Lu2NiZnO6 (C2/m)

This crystal was derived from La2NiZnO6 (C2/m) by replacing La by Lu.

Structure relaxed by PBEsol in our DFT code. Also run on that structure: the hybrid HSE06 (our DFT code) and AM05+U (VASP; U = 5.3 eV on Ni d, U = 5 eV on Zn d). Relaxed separately: the machine-learned potential PET-OMat-S.

Computing times, on virtual CPUs of a shared AMD EPYC server
Method | k-points | One run
PBEsol (our DFT code) | 8×8×7 | 1.7 min on 1 CPU
AM05+U (VASP) | 8×8×7 | not given
r2SCAN (VASP) | 8×8×7 | not given
Hartree-Fock (our DFT code) | 4×4×4 | 3.2 min on 1 CPU
HSE06 (our DFT code) | 8×8×7 | 4.3 min on 8 CPUs
PET-OMat-S | n/a | under 1 s on 1 CPU
One run is the wall time to compute the 10-atom cell from scratch, at fixed geometry with those k-points, plus any analysis of its bands, orbitals and charges, which differs between methods.

A machine-learned potential finds that this structure, once disturbed, distorts and gains at least 5 meV per atom. The properties listed below are for a state with no moment on Ni.

Monoclinic, C2/m (No. 12), with a = 9.144 Å, b = 5.194 Å, c = 5.263 Å, β = 123.0°
O 4i (0.267, 0, 0.154), 8j (0.069, 0.255, 0.329)
Ni 2d (0, 1/2, 1/2)
Zn 2a (0, 0, 0)
Lu 4i (0.247, 0, 0.721)

Lu has 5 O at 2.18 to 2.24 Å; Zn has 6 O at 1.99 to 2.12 Å; Ni has 6 O at 1.85 to 1.90 Å.

Property | Method and value
Band gap (eV) | PBEsol gives 1.04, HSE06 gives 2.44, AM05+U gives 1.21
Formation energy (eV/atom) | PBEsol gives −2.267
Volume per atom (Å³) | PBEsol gives 10.48, PET-OMat-S gives 10.83
Harmonic-mean electron mass (m_e) | HSE06 gives 1.772

In PBEsol the gap is nearly direct; the valence edge is mainly O p and Ni d; the conduction edge is mainly Ni d and O p. Hartree-Fock typically makes a semiconductor's gap 5.9 eV too wide. Hartree-Fock in our DFT code disagrees on the band gap, giving 11.08 eV.

At 0 K, PBEsol finds it unstable against strain.